Relaxed structures from a DFT study of Zn on Ti's site in TiO2 (I41/amd)

They can include metastable forms and reference structures, such as a clean host or a free molecule. Learned potentials proposed many of the starting structures, and made any amorphous part.

A periodic cell (O48Ti23Zn, charge +3, net moment 1 μB), relaxed in HSE06:
72
Lattice="0 0 9.58 -7.5551 7.5551 0 -9.4438 -1.8888 4.79" pbc="T T T"
Ti -3.886 2.855 1.198
Ti -7.524 6.324 1.289
O -9.384 6.728 1.582
O -5.727 2.817 1.657
O -11.301 6.687 3.137
O -7.614 2.771 3.206
O -7.531 6.623 3.197
O -3.858 2.875 3.259
Ti -5.575 -0.949 3.601
Ti -5.729 2.854 3.628
Ti -9.47 3.09 3.56
Ti -9.418 6.725 3.55
O -9.482 4.859 3.89
O -9.437 0.82 3.995
O -5.686 0.944 4.006
O -1.881 1.023 4.028
O -13.188 4.721 3.989
O -5.73 4.73 4.03
O -9.257 3.066 5.445
O -5.545 -0.955 5.534
O -9.476 6.682 5.54
O -13.226 2.836 5.56
O -5.663 2.84 5.574
Ti -5.404 0.955 5.91
Ti -1.842 1.011 5.921
O -9.146 -0.838 6.014
O -8.023 -0.445 5.999
Zn -9.828 1.427 6.008
Ti -13.177 4.708 5.982
Ti -5.638 4.702 6.013
Ti -9.425 4.843 6.023
O -15.08 4.67 6.419
O -11.304 4.693 6.409
O -11.534 0.89 6.473
O -3.697 0.977 6.54
O -7.525 4.832 6.463
O -6.354 0.956 7.398
O -9.449 1.019 7.908
O -13.195 4.743 7.962
O -5.666 4.724 7.998
O -9.424 4.806 7.965
O -1.764 1.082 8.068
Ti -11.467 1.022 8.37
Ti -15.06 4.69 8.388
Ti -7.53 4.668 8.369
Ti -11.326 4.757 8.385
Ti -7.791 0.959 8.531
Ti -3.5 0.99 8.487
O -7.565 -0.97 8.836
O -3.885 2.811 8.802
O -11.338 2.866 8.809
O -11.341 6.669 8.767
O -7.59 2.858 8.852
O -7.501 6.683 8.959
O -7.636 0.914 10.423
O -11.304 0.973 10.388
O -3.789 0.954 10.366
O -7.567 4.644 10.433
O -15.009 4.695 10.381
O -11.301 4.761 10.354
Ti -7.396 -1.033 10.72
Ti -11.332 2.859 10.783
Ti -11.285 6.619 10.752
Ti -7.589 2.735 10.851
O -9.415 -1.087 11.14
O -5.616 -0.936 11.164
O -13.209 2.836 11.217
O -9.471 2.899 11.182
O -7.497 -0.916 12.756
O -11.322 2.768 12.794
Ti -9.306 -1.086 12.939
Ti -13.218 2.847 13.179

A periodic cell (O48Ti23Zn), relaxed in HSE06:
72
Lattice="0 0 9.58 -7.5551 7.5551 0 -9.4438 -1.8888 4.79" pbc="T T T"
Ti -3.727 2.823 1.233
Ti -7.552 6.365 1.403
O -5.678 2.822 1.642
O -9.439 6.608 1.665
O -3.808 2.848 3.21
O -7.57 2.856 3.17
O -11.361 6.638 3.196
O -7.55 6.577 3.25
Ti -5.69 -0.964 3.611
Ti -5.635 2.799 3.607
Ti -9.463 2.94 3.61
Ti -9.504 6.668 3.626
O -5.702 0.93 4.024
O -9.452 1.003 3.962
O -1.94 0.972 4.011
O -13.233 4.715 4.034
O -9.463 4.793 3.979
O -5.649 4.696 4.058
O -9.279 -1.449 5.199
O -9.438 2.994 5.528
O -5.698 -0.977 5.577
O -13.177 2.829 5.591
O -5.72 2.813 5.608
O -9.452 6.655 5.58
Ti -5.755 0.917 6.011
Ti -1.996 0.977 5.974
Zn -9.469 1.115 6.011
Ti -13.199 4.704 6.013
Ti -5.664 4.686 6.019
Ti -9.44 4.763 6.007
O -7.559 0.811 6.442
O -3.82 0.922 6.399
O -7.544 4.747 6.444
O -11.324 4.762 6.444
O -11.375 0.874 6.457
O -15.088 4.58 6.48
O -1.924 1.038 7.919
O -5.667 0.927 7.98
O -13.194 4.718 8.008
O -5.685 4.74 8.022
O -9.407 4.774 8.003
O -9.453 0.917 8.153
Ti -7.618 0.814 8.355
Ti -11.292 0.969 8.388
Ti -3.825 0.957 8.383
Ti -7.537 4.485 8.378
Ti -15.038 4.66 8.423
Ti -11.294 4.739 8.417
O -7.539 2.764 8.743
O -7.52 -1.002 8.8
O -3.793 2.84 8.817
O -11.313 2.858 8.808
O -11.298 6.625 8.817
O -7.675 6.929 9.009
O -7.57 4.649 10.32
O -7.519 0.917 10.373
O -3.802 0.94 10.368
O -11.406 0.974 10.38
O -15.112 4.7 10.397
O -11.33 4.735 10.377
Ti -7.514 -0.997 10.785
Ti -11.331 2.837 10.788
Ti -11.33 6.627 10.784
Ti -7.542 2.715 10.851
O -9.454 -0.865 11.103
O -5.65 -0.972 11.19
O -13.242 2.833 11.231
O -9.456 2.827 11.185
O -7.554 -0.943 12.701
O -11.341 2.868 12.763
Ti -9.487 -0.67 12.955
Ti -13.216 2.823 13.198

A periodic cell (O48Ti23Zn), relaxed in DD-RSH-CAM:
72
Lattice="0 0 9.58 -7.5551 7.5551 0 -9.4438 -1.8888 4.79" pbc="T T T"
Ti -3.742 2.822 1.237
Ti -7.553 6.361 1.391
O -5.688 2.816 1.654
O -9.439 6.591 1.67
O -3.819 2.842 3.207
O -7.574 2.856 3.158
O -11.358 6.639 3.183
O -7.549 6.572 3.231
Ti -5.684 -0.956 3.611
Ti -5.639 2.801 3.614
Ti -9.468 2.936 3.607
Ti -9.502 6.663 3.62
O -5.698 0.93 4.037
O -9.452 1.009 3.967
O -1.934 0.969 4.021
O -13.236 4.716 4.041
O -9.468 4.802 3.983
O -5.65 4.7 4.065
O -9.298 -1.441 5.21
O -9.444 3.013 5.508
O -5.693 -0.975 5.566
O -13.191 2.832 5.583
O -5.709 2.816 5.598
O -9.453 6.656 5.569
Ti -5.732 0.919 6.017
Ti -1.982 0.981 5.974
Zn -9.466 1.143 6.028
Ti -13.202 4.702 6.009
Ti -5.66 4.689 6.016
Ti -9.445 4.77 6
O -3.807 0.925 6.414
O -7.544 4.73 6.443
O -11.328 4.762 6.449
O -7.53 0.833 6.463
O -11.399 0.9 6.476
O -15.094 4.591 6.484
O -1.912 1.04 7.912
O -5.652 0.917 7.981
O -13.198 4.715 7.993
O -5.69 4.72 8.007
O -9.408 4.752 7.987
O -9.453 0.911 8.137
Ti -7.616 0.813 8.352
Ti -11.293 0.962 8.387
Ti -3.816 0.959 8.39
Ti -7.543 4.454 8.359
Ti -15.044 4.664 8.423
Ti -11.302 4.734 8.413
O -7.521 -1.003 8.814
O -7.541 2.748 8.756
O -3.79 2.839 8.831
O -11.313 2.856 8.819
O -11.294 6.62 8.827
O -7.669 6.945 9.023
O -7.566 4.652 10.293
O -7.527 0.915 10.371
O -3.795 0.938 10.362
O -11.397 0.972 10.374
O -15.109 4.701 10.387
O -11.337 4.732 10.365
Ti -7.512 -0.989 10.787
Ti -7.548 2.715 10.847
Ti -11.333 2.833 10.787
Ti -11.333 6.62 10.781
O -9.449 -0.869 11.126
O -5.65 -0.972 11.199
O -13.242 2.833 11.24
O -9.457 2.833 11.193
O -7.552 -0.934 12.698
O -11.347 2.869 12.754
Ti -9.48 -0.664 12.969
Ti -13.219 2.822 13.201
